ScAsTe (Pnma)

The starting structure is a calculated one from the Alexandria database (agm002238706).

Method
The geometry is from HSE06 (VASP, 450 eV cutoff) under symmetry constraints. Single-point runs followed with MS2 (GPAW). Values from r2SCAN (VASP) and the machine-learned potential MACE-MPA-0 follow a separate relaxation.

Computing times, on virtual CPUs of a shared Intel Xeon server
Method | k-points | One run
HSE06 (VASP) | 2×4×2 | not given
r2SCAN (VASP) | 4×7×3 | not given
MS2 (GPAW) | 4×7×3 | 28 min on 4 CPUs
CAM-B3LYP (VASP) | 2×4×2 | not given
MACE-MPA-0 | n/a | under 1 s on 1 CPU
One run is the wall time to compute the 12-atom cell from scratch, at fixed geometry with those k-points, plus any analysis of its bands, orbitals and charges, which differs between methods. Semilocal runs correct the energies, forces and stresses of HSE06 (VASP) for a coarse k-mesh, and a single run's time leaves them out.

Spin-orbit coupling is left out of the properties listed below, though the crystal holds Te. The HSE06 k-mesh is coarse, which can put its gap about 0.05 eV off.

Properties
Band gap (eV): HSE06 gives 0.51, r2SCAN gives 0.29, MS2 gives 0.26
Formation energy (eV/atom): HSE06 gives −1.144, r2SCAN gives −1.115, MACE-MPA-0 gives −0.958
Volume per atom (Å³): HSE06 gives 22.14, r2SCAN gives 22.56, MACE-MPA-0 gives 22.73
Bulk modulus (GPa): MACE-MPA-0 gives 58

In HSE06 the gap is indirect; the conduction edge is mainly Sc d. CAM-B3LYP typically makes a semiconductor's gap 2.5 eV too wide. The hybrid CAM-B3LYP in the program VASP disagrees on the band gap, giving 2.64 eV.

Stability
At 0 K, MACE-MPA-0 finds no imaginary vibration in a supercell of 24 atoms.

Structure
data_ScAsTe
_symmetry_space_group_name_H-M 'Pnma'
_symmetry_Int_Tables_number 62
_cell_length_a 7.217
_cell_length_b 3.906
_cell_length_c 9.423
_cell_angle_alpha 90
_cell_angle_beta 90
_cell_angle_gamma 90
loop_
_atom_site_label
_atom_site_fract_x
_atom_site_fract_y
_atom_site_fract_z
Sc1 0.2357 0.25 0.8406
As1 0.1017 0.25 0.5409
Te1 0.0797 0.25 0.1483